Relaxed structures: C12H12N2Te2

In C12H12N2Te2 at 3 GPa, every Te atom was replaced by O, S or Se. Each began in the structure of C12H12N2Te2, and the atoms and the lattice relaxed at 3 GPa within its symmetry.

C12H12N2Te2 (P-1), at 3 GPa, relaxed in rVV10 (our DFT code):
{"group": "P-1", "cell": {"a": 6.455, "b": 7.037, "c": 7.345, "alpha": 64.29, "beta": 67.88, "gamma": 89.4}, "sites": [["C", "2i", 0.0149, 0.6794, 0.63], ["C", "2i", 0.0661, 0.206, 0.5329], ["C", "2i", 0.0771, 0.8464, 0.2487], ["C", "2i", 0.2933, 0.793, 0.1968], ["C", "2i", 0.2948, 0.143, 0.475], ["C", "2i", 0.3604, 0.6856, 0.3686], ["H", "2i", 0.0175, 0.9292, 0.1196], ["H", "2i", 0.3121, 0.0251, 0.6243], ["H", "2i", 0.3225, 0.0714, 0.3629], ["H", "2i", 0.4076, 0.8355, 0.0268], ["H", "2i", 0.4328, 0.2816, 0.3896], ["H", "2i", 0.4703, 0.3549, 0.6632], ["N", "2i", 0.2225, 0.6262, 0.5821], ["Te", "2i", 0.1885, 0.4175, 0.0268]]}

C12H12N2Te2 (P-1), at 3 GPa, relaxed in r2SCAN+D3(BJ) (our DFT code):
{"group": "P-1", "cell": {"a": 6.446, "b": 6.97, "c": 7.35, "alpha": 64.01, "beta": 67.59, "gamma": 88.98}, "sites": [["C", "2i", 0.0198, 0.6805, 0.6295], ["C", "2i", 0.0641, 0.208, 0.5311], ["C", "2i", 0.0769, 0.8419, 0.2515], ["C", "2i", 0.2933, 0.1465, 0.4715], ["C", "2i", 0.2939, 0.7905, 0.1985], ["C", "2i", 0.3631, 0.6865, 0.3685], ["H", "2i", 0.0149, 0.9206, 0.1243], ["H", "2i", 0.3116, 0.0272, 0.6191], ["H", "2i", 0.3218, 0.0761, 0.3591], ["H", "2i", 0.4066, 0.8315, 0.0292], ["H", "2i", 0.429, 0.2864, 0.3869], ["H", "2i", 0.4675, 0.3532, 0.664], ["N", "2i", 0.227, 0.6284, 0.5809], ["Te", "2i", 0.182, 0.4146, 0.0315]]}

C12H12N2Te2 (P-1), at 3 GPa, relaxed in r2SCAN+rVV10 (our DFT code):
{"group": "P-1", "cell": {"a": 6.463, "b": 6.946, "c": 7.344, "alpha": 63.99, "beta": 67.52, "gamma": 88.99}, "sites": [["C", "2i", 0.0194, 0.6803, 0.6304], ["C", "2i", 0.0638, 0.2084, 0.5308], ["C", "2i", 0.0774, 0.8409, 0.2517], ["C", "2i", 0.2927, 0.1467, 0.4716], ["C", "2i", 0.2941, 0.7897, 0.1991], ["C", "2i", 0.3628, 0.6863, 0.3697], ["H", "2i", 0.0156, 0.9188, 0.124], ["H", "2i", 0.3104, 0.0266, 0.6199], ["H", "2i", 0.3219, 0.0763, 0.3586], ["H", "2i", 0.4072, 0.8306, 0.0295], ["H", "2i", 0.4282, 0.2875, 0.3871], ["H", "2i", 0.4678, 0.3529, 0.6627], ["N", "2i", 0.2263, 0.6283, 0.5823], ["Te", "2i", 0.1826, 0.4151, 0.03]]}

C12H12N2O2 (P-1), at 3 GPa, relaxed in HSE06+D3 (VASP):
{"group": "P-1", "cell": {"a": 6.326, "b": 6.474, "c": 6.573, "alpha": 78.34, "beta": 63.76, "gamma": 67.36}, "sites": [["C", "2i", 0.1542, 0.8535, 0.2591], ["C", "2i", 0.2672, 0.7538, 0.8698], ["C", "2i", 0.3069, 0.3213, 0.3986], ["C", "2i", 0.336, 0.7976, 0.0265], ["C", "2i", 0.4032, 0.2297, 0.0402], ["C", "2i", 0.443, 0.7059, 0.6539], ["H", "2i", 0.0328, 0.118, 0.7249], ["H", "2i", 0.0768, 0.7609, 0.9205], ["H", "2i", 0.1578, 0.0024, 0.3099], ["H", "2i", 0.1682, 0.3747, 0.567], ["H", "2i", 0.1955, 0.7194, 0.3801], ["H", "2i", 0.3979, 0.6831, 0.5223], ["N", "2i", 0.2284, 0.2964, 0.255], ["O", "2i", 0.3371, 0.1858, 0.9054]]}

C12H12N2O2 (P-1), at 3 GPa, relaxed in rVV10 (our DFT code):
{"group": "P-1", "cell": {"a": 6.349, "b": 6.488, "c": 6.567, "alpha": 78.09, "beta": 63.76, "gamma": 66.5}, "sites": [["C", "2i", 0.1502, 0.8512, 0.261], ["C", "2i", 0.2651, 0.7498, 0.869], ["C", "2i", 0.3074, 0.32, 0.405], ["C", "2i", 0.3342, 0.7902, 0.0278], ["C", "2i", 0.4032, 0.2362, 0.0395], ["C", "2i", 0.4415, 0.706, 0.6493], ["H", "2i", 0.0385, 0.1156, 0.724], ["H", "2i", 0.074, 0.7563, 0.92], ["H", "2i", 0.1558, 0.0002, 0.3111], ["H", "2i", 0.1688, 0.3704, 0.5761], ["H", "2i", 0.1882, 0.7166, 0.3857], ["H", "2i", 0.3958, 0.6866, 0.5157], ["N", "2i", 0.2265, 0.2986, 0.2591], ["O", "2i", 0.336, 0.1968, 0.9017]]}

C12H12N2O2 (P-1), at 3 GPa, relaxed in r2SCAN+D3(BJ) (our DFT code):
{"group": "P-1", "cell": {"a": 6.304, "b": 6.463, "c": 6.522, "alpha": 77.76, "beta": 63.73, "gamma": 66.91}, "sites": [["C", "2i", 0.1489, 0.8539, 0.2624], ["C", "2i", 0.2653, 0.7501, 0.8714], ["C", "2i", 0.3058, 0.3232, 0.3984], ["C", "2i", 0.3331, 0.7931, 0.03], ["C", "2i", 0.4047, 0.233, 0.0357], ["C", "2i", 0.4434, 0.7035, 0.6533], ["H", "2i", 0.0392, 0.1133, 0.7233], ["H", "2i", 0.0742, 0.7572, 0.9213], ["H", "2i", 0.1567, 0.0018, 0.3109], ["H", "2i", 0.1659, 0.376, 0.5678], ["H", "2i", 0.1854, 0.72, 0.3883], ["H", "2i", 0.3995, 0.6814, 0.5196], ["N", "2i", 0.2271, 0.2992, 0.2525], ["O", "2i", 0.34, 0.1902, 0.8988]]}

C12H12N2O2 (P-1), at 3 GPa, relaxed in r2SCAN+rVV10 (our DFT code):
{"group": "P-1", "cell": {"a": 6.302, "b": 6.438, "c": 6.528, "alpha": 77.74, "beta": 63.67, "gamma": 66.88}, "sites": [["C", "2i", 0.1476, 0.8545, 0.2632], ["C", "2i", 0.2637, 0.7499, 0.8726], ["C", "2i", 0.3068, 0.3236, 0.3978], ["C", "2i", 0.332, 0.7928, 0.031], ["C", "2i", 0.4054, 0.2338, 0.0351], ["C", "2i", 0.4419, 0.7037, 0.6542], ["H", "2i", 0.0409, 0.113, 0.7221], ["H", "2i", 0.0722, 0.7572, 0.9229], ["H", "2i", 0.1553, 0.0038, 0.3107], ["H", "2i", 0.1666, 0.3768, 0.5675], ["H", "2i", 0.1843, 0.7207, 0.3897], ["H", "2i", 0.3978, 0.6825, 0.5201], ["N", "2i", 0.2275, 0.3004, 0.2519], ["O", "2i", 0.3408, 0.1906, 0.8982]]}

C12H12N2S2 (P-1), at 3 GPa, relaxed in HSE06+D3 (VASP):
{"group": "P-1", "cell": {"a": 6.395, "b": 6.912, "c": 6.965, "alpha": 63.32, "beta": 66.58, "gamma": 87.92}, "sites": [["C", "2i", 0.0392, 0.6728, 0.6457], ["C", "2i", 0.0441, 0.8318, 0.2652], ["C", "2i", 0.0758, 0.2243, 0.4981], ["C", "2i", 0.2689, 0.7947, 0.1777], ["C", "2i", 0.3142, 0.1824, 0.4001], ["C", "2i", 0.3668, 0.6963, 0.3353], ["H", "2i", 0.0438, 0.099, 0.8483], ["H", "2i", 0.3243, 0.0861, 0.3094], ["H", "2i", 0.3642, 0.8387, 0.9926], ["H", "2i", 0.3677, 0.0918, 0.5416], ["H", "2i", 0.4388, 0.3349, 0.2727], ["H", "2i", 0.4587, 0.3383, 0.7214], ["N", "2i", 0.2522, 0.6327, 0.5667], ["S", "2i", 0.116, 0.4104, 0.0521]]}

C12H12N2S2 (P-1), at 3 GPa, relaxed in rVV10 (our DFT code):
{"group": "P-1", "cell": {"a": 6.394, "b": 6.843, "c": 6.95, "alpha": 64.19, "beta": 66.76, "gamma": 88.42}, "sites": [["C", "2i", 0.0384, 0.6745, 0.6437], ["C", "2i", 0.0442, 0.8327, 0.2617], ["C", "2i", 0.0767, 0.2225, 0.5008], ["C", "2i", 0.2703, 0.7947, 0.1742], ["C", "2i", 0.3167, 0.1803, 0.4033], ["C", "2i", 0.3686, 0.6956, 0.3325], ["H", "2i", 0.0443, 0.0986, 0.8519], ["H", "2i", 0.3284, 0.0822, 0.3108], ["H", "2i", 0.3663, 0.8384, 0.9886], ["H", "2i", 0.37, 0.0902, 0.5455], ["H", "2i", 0.442, 0.3342, 0.2772], ["H", "2i", 0.4563, 0.3401, 0.7236], ["N", "2i", 0.2529, 0.6319, 0.5654], ["S", "2i", 0.1189, 0.4069, 0.0515]]}

C12H12N2S2 (P-1), at 3 GPa, relaxed in r2SCAN+D3(BJ) (our DFT code):
{"group": "P-1", "cell": {"a": 6.379, "b": 6.796, "c": 6.932, "alpha": 63.86, "beta": 66.93, "gamma": 88.31}, "sites": [["C", "2i", 0.0399, 0.6743, 0.6438], ["C", "2i", 0.044, 0.8309, 0.2632], ["C", "2i", 0.0756, 0.2235, 0.5005], ["C", "2i", 0.2695, 0.7939, 0.1765], ["C", "2i", 0.3143, 0.1812, 0.4036], ["C", "2i", 0.368, 0.6962, 0.3348], ["H", "2i", 0.0452, 0.1018, 0.8498], ["H", "2i", 0.3246, 0.0819, 0.3133], ["H", "2i", 0.3647, 0.837, 0.9918], ["H", "2i", 0.3682, 0.0916, 0.5453], ["H", "2i", 0.4382, 0.3355, 0.2761], ["H", "2i", 0.4574, 0.3386, 0.7206], ["N", "2i", 0.2534, 0.633, 0.5663], ["S", "2i", 0.1162, 0.407, 0.0534]]}

C12H12N2S2 (P-1), at 3 GPa, relaxed in r2SCAN+rVV10 (our DFT code):
{"group": "P-1", "cell": {"a": 6.379, "b": 6.781, "c": 6.925, "alpha": 63.93, "beta": 66.98, "gamma": 88.41}, "sites": [["C", "2i", 0.0399, 0.6744, 0.6436], ["C", "2i", 0.0424, 0.8307, 0.2635], ["C", "2i", 0.0763, 0.2237, 0.5], ["C", "2i", 0.268, 0.7941, 0.1761], ["C", "2i", 0.3151, 0.182, 0.4021], ["C", "2i", 0.3671, 0.6963, 0.3341], ["H", "2i", 0.0475, 0.1025, 0.849], ["H", "2i", 0.3246, 0.081, 0.3132], ["H", "2i", 0.363, 0.8375, 0.991], ["H", "2i", 0.3706, 0.0943, 0.5431], ["H", "2i", 0.4385, 0.3371, 0.2726], ["H", "2i", 0.458, 0.3382, 0.7218], ["N", "2i", 0.2532, 0.6329, 0.5659], ["S", "2i", 0.1159, 0.4063, 0.0535]]}

C12H12N2Se2 (P-1), at 3 GPa, relaxed in HSE06+D3 (VASP):
{"group": "P-1", "cell": {"a": 6.42, "b": 6.965, "c": 7.142, "alpha": 63.69, "beta": 66.65, "gamma": 88.09}, "sites": [["C", "2i", 0.0355, 0.6782, 0.6351], ["C", "2i", 0.0629, 0.833, 0.2567], ["C", "2i", 0.0671, 0.2177, 0.5152], ["C", "2i", 0.2853, 0.79, 0.1842], ["C", "2i", 0.3025, 0.1666, 0.4345], ["C", "2i", 0.3711, 0.6922, 0.3472], ["H", "2i", 0.0142, 0.0962, 0.8628], ["H", "2i", 0.3225, 0.0866, 0.3285], ["H", "2i", 0.3368, 0.0575, 0.5806], ["H", "2i", 0.3884, 0.8304, 0.006], ["H", "2i", 0.4347, 0.3122, 0.3313], ["H", "2i", 0.4558, 0.3442, 0.6986], ["N", "2i", 0.2461, 0.6329, 0.5702], ["Se", "2i", 0.1404, 0.4071, 0.0473]]}

C12H12N2Se2 (P-1), at 3 GPa, relaxed in rVV10 (our DFT code):
{"group": "P-1", "cell": {"a": 6.41, "b": 6.901, "c": 7.114, "alpha": 64.69, "beta": 66.91, "gamma": 88.78}, "sites": [["C", "2i", 0.0327, 0.6791, 0.634], ["C", "2i", 0.0651, 0.8345, 0.2524], ["C", "2i", 0.0675, 0.2154, 0.5189], ["C", "2i", 0.2885, 0.7895, 0.1816], ["C", "2i", 0.3039, 0.1623, 0.4404], ["C", "2i", 0.3726, 0.6903, 0.3467], ["H", "2i", 0.0109, 0.0943, 0.8687], ["H", "2i", 0.3253, 0.0805, 0.3327], ["H", "2i", 0.3366, 0.0533, 0.5878], ["H", "2i", 0.3939, 0.8297, 0.0031], ["H", "2i", 0.438, 0.3086, 0.3389], ["H", "2i", 0.4538, 0.3475, 0.6971], ["N", "2i", 0.2446, 0.6311, 0.5709], ["Se", "2i", 0.1463, 0.4055, 0.0445]]}

C12H12N2Se2 (P-1), at 3 GPa, relaxed in r2SCAN+D3(BJ) (our DFT code):
{"group": "P-1", "cell": {"a": 6.402, "b": 6.839, "c": 7.122, "alpha": 64.05, "beta": 66.79, "gamma": 88.38}, "sites": [["C", "2i", 0.0358, 0.6793, 0.6344], ["C", "2i", 0.0653, 0.8315, 0.255], ["C", "2i", 0.0658, 0.2167, 0.5176], ["C", "2i", 0.2886, 0.7878, 0.1844], ["C", "2i", 0.3017, 0.164, 0.4391], ["C", "2i", 0.3738, 0.6912, 0.3487], ["H", "2i", 0.0118, 0.0997, 0.8651], ["H", "2i", 0.3227, 0.0821, 0.3329], ["H", "2i", 0.3347, 0.054, 0.5862], ["H", "2i", 0.3929, 0.8266, 0.0069], ["H", "2i", 0.4342, 0.3118, 0.3368], ["H", "2i", 0.4529, 0.3457, 0.6949], ["N", "2i", 0.2471, 0.6328, 0.5715], ["Se", "2i", 0.1415, 0.4049, 0.0478]]}

C12H12N2Se2 (P-1), at 3 GPa, relaxed in r2SCAN+rVV10 (our DFT code):
{"group": "P-1", "cell": {"a": 6.387, "b": 6.833, "c": 7.098, "alpha": 64.35, "beta": 67.05, "gamma": 88.62}, "sites": [["C", "2i", 0.0354, 0.679, 0.6345], ["C", "2i", 0.0638, 0.8314, 0.2552], ["C", "2i", 0.0667, 0.2169, 0.5173], ["C", "2i", 0.2873, 0.7876, 0.1844], ["C", "2i", 0.3025, 0.1638, 0.4385], ["C", "2i", 0.3728, 0.6905, 0.3488], ["H", "2i", 0.014, 0.0993, 0.8647], ["H", "2i", 0.322, 0.0805, 0.3331], ["H", "2i", 0.3364, 0.0549, 0.5855], ["H", "2i", 0.3914, 0.8268, 0.0066], ["H", "2i", 0.4356, 0.3115, 0.3352], ["H", "2i", 0.4536, 0.3463, 0.695], ["N", "2i", 0.2466, 0.6319, 0.5718], ["Se", "2i", 0.1413, 0.4039, 0.0479]]}
